Relaxed structures: ZrPtGa2

Films of ZrPtGa2 with (001) faces were cut to different thicknesses. Each has the bulk's composition, and bare surfaces. Indices refer to the conventional cell of the ordered crystal (Pnma). The in-plane lattice was held at the bulk's, and all atoms relaxed.

The (001) surface of ZrPtGa2 (Pnma), 4.9 Å film, relaxed in r2SCAN:
8
Lattice="6.6215 0 0 0 4.0823 0 0 0 16.5693" pbc="T T F"
Ga 3.695 3.062 6.535
Ga 5.099 1.021 6.997
Zr 1.857 1.021 7.191
Pt 6.553 3.062 7.297
Pt 0.069 1.021 9.273
Zr 4.764 3.062 9.379
Ga 1.522 3.062 9.572
Ga 2.926 1.021 10.034

The (001) surface of ZrPtGa2 (Pnma), 4.9 Å film, relaxed in PBEsol:
8
Lattice="6.5886 0 0 0 4.0508 0 0 0 16.5693" pbc="T T F"
Ga 3.654 3.038 6.51
Ga 5.053 1.013 7.031
Zr 1.865 1.013 7.227
Pt 6.541 3.038 7.3
Pt 0.047 1.013 9.269
Zr 4.724 3.038 9.343
Ga 1.535 3.038 9.538
Ga 2.934 1.013 10.059

The (001) surface of ZrPtGa2 (Pnma), 9.8 Å film, relaxed in r2SCAN:
16
Lattice="6.6215 0 0 0 4.0823 0 0 0 21.4912" pbc="T T F"
Ga 3.668 3.062 6.423
Zr 1.566 1.021 6.775
Pt 6.258 3.062 7.386
Ga 4.806 1.021 7.55
Ga 1.899 3.062 8.694
Pt 0.365 1.021 9.309
Ga 2.962 1.021 9.775
Zr 4.963 3.062 9.915
Zr 1.652 3.062 11.576
Ga 6.273 1.021 11.716
Pt 3.675 1.021 12.183
Ga 5.21 3.062 12.798
Ga 1.495 1.021 13.942
Pt 2.947 3.062 14.105
Zr 4.876 1.021 14.717
Ga 0.357 3.062 15.068

The (001) surface of ZrPtGa2 (Pnma), 9.8 Å film, relaxed in PBEsol:
16
Lattice="6.5886 0 0 0 4.0508 0 0 0 21.4912" pbc="T T F"
Ga 3.656 3.038 6.419
Zr 1.523 1.013 6.767
Pt 6.213 3.038 7.411
Ga 4.732 1.013 7.658
Ga 1.937 3.038 8.661
Pt 0.395 1.013 9.289
Ga 2.961 1.013 9.808
Zr 4.938 3.038 9.958
Zr 1.643 3.038 11.534
Ga 6.256 1.013 11.683
Pt 3.689 1.013 12.202
Ga 5.231 3.038 12.83
Ga 1.438 1.013 13.833
Pt 2.918 3.038 14.08
Zr 4.817 1.013 14.725
Ga 0.362 3.038 15.072

The (001) surface of ZrPtGa2 (Pnma), 14.8 Å film, relaxed in r2SCAN:
24
Lattice="6.6215 0 0 0 4.0823 0 0 0 26.413" pbc="T T F"
Ga 3.764 3.062 6.36
Zr 1.581 1.021 6.702
Pt 6.294 3.062 7.381
Ga 4.831 1.021 7.638
Ga 2.063 3.062 8.583
Pt 0.539 1.021 9.252
Ga 3.086 1.021 9.818
Zr 5.044 3.062 9.951
Zr 1.711 3.062 11.44
Ga 6.305 1.021 11.626
Pt 3.782 1.021 12.255
Ga 5.175 3.062 12.876
Ga 1.447 1.021 13.537
Pt 2.84 3.062 14.158
Ga 0.317 3.062 14.787
Zr 4.91 1.021 14.973
Zr 1.578 1.021 16.462
Ga 3.536 3.062 16.595
Pt 6.083 3.062 17.161
Ga 4.558 1.021 17.83
Ga 1.79 3.062 18.775
Pt 0.328 1.021 19.032
Zr 5.041 3.062 19.711
Ga 2.857 1.021 20.053

The (001) surface of ZrPtGa2 (Pnma), 14.8 Å film, relaxed in PBEsol:
24
Lattice="6.5886 0 0 0 4.0508 0 0 0 26.413" pbc="T T F"
Ga 3.74 3.038 6.382
Zr 1.553 1.013 6.73
Pt 6.258 3.038 7.417
Ga 4.773 1.013 7.708
Ga 2.077 3.038 8.595
Pt 0.531 1.013 9.261
Ga 3.064 1.013 9.854
Zr 5.007 3.038 9.986
Zr 1.687 3.038 11.439
Ga 6.264 1.013 11.624
Pt 3.755 1.013 12.274
Ga 5.166 3.038 12.886
Ga 1.422 1.013 13.527
Pt 2.834 3.038 14.139
Ga 0.325 3.038 14.789
Zr 4.902 1.013 14.974
Zr 1.582 1.013 16.427
Ga 3.525 3.038 16.559
Pt 6.057 3.038 17.152
Ga 4.512 1.013 17.818
Ga 1.815 3.038 18.706
Pt 0.331 1.013 18.996
Zr 5.036 3.038 19.683
Ga 2.848 1.013 20.031

The (001) surface of ZrPtGa2 (Pnma), 19.7 Å film, relaxed in r2SCAN:
32
Lattice="6.6215 0 0 0 4.0823 0 0 0 31.3349" pbc="T T F"
Ga 3.722 3.062 6.34
Zr 1.535 1.021 6.68
Pt 6.248 3.062 7.363
Ga 4.782 1.021 7.625
Ga 2.03 3.062 8.557
Pt 0.503 1.021 9.23
Ga 3.049 1.021 9.805
Zr 5.003 3.062 9.931
Zr 1.671 3.062 11.409
Ga 6.254 1.021 11.604
Pt 3.739 1.021 12.246
Ga 5.115 3.062 12.87
Ga 1.39 1.021 13.485
Pt 2.774 3.062 14.146
Ga 0.266 3.062 14.783
Zr 4.891 1.021 14.971
Zr 1.58 1.021 16.364
Ga 3.577 3.062 16.551
Pt 6.085 3.062 17.189
Ga 4.701 1.021 17.85
Ga 1.805 3.062 18.465
Pt 0.428 1.021 19.088
Ga 2.944 1.021 19.731
Zr 4.982 3.062 19.926
Zr 1.693 3.062 21.404
Ga 6.359 1.021 21.529
Pt 3.814 1.021 22.105
Ga 5.34 3.062 22.778
Ga 1.471 1.021 23.71
Pt 2.937 3.062 23.972
Zr 4.845 1.021 24.655
Ga 0.411 3.062 24.995

The (001) surface of ZrPtGa2 (Pnma), 19.7 Å film, relaxed in PBEsol:
32
Lattice="6.5886 0 0 0 4.0508 0 0 0 31.3349" pbc="T T F"
Ga 3.706 3.038 6.38
Zr 1.516 1.013 6.728
Pt 6.223 3.038 7.417
Ga 4.734 1.013 7.708
Ga 2.049 3.038 8.59
Pt 0.499 1.013 9.258
Ga 3.03 1.013 9.858
Zr 4.969 3.038 9.984
Zr 1.65 3.038 11.426
Ga 6.216 1.013 11.62
Pt 3.713 1.013 12.28
Ga 5.11 3.038 12.894
Ga 1.368 1.013 13.496
Pt 2.772 3.038 14.144
Ga 0.274 3.038 14.799
Zr 4.879 1.013 14.982
Zr 1.585 1.013 16.353
Ga 3.569 3.038 16.536
Pt 6.066 3.038 17.19
Ga 4.662 1.013 17.839
Ga 1.816 3.038 18.441
Pt 0.419 1.013 19.055
Ga 2.922 1.013 19.715
Zr 4.944 3.038 19.909
Zr 1.674 3.038 21.351
Ga 6.325 1.013 21.477
Pt 3.794 1.013 22.077
Ga 5.344 3.038 22.745
Ga 1.44 1.013 23.627
Pt 2.928 3.038 23.918
Zr 4.81 1.013 24.607
Ga 0.412 3.038 24.955
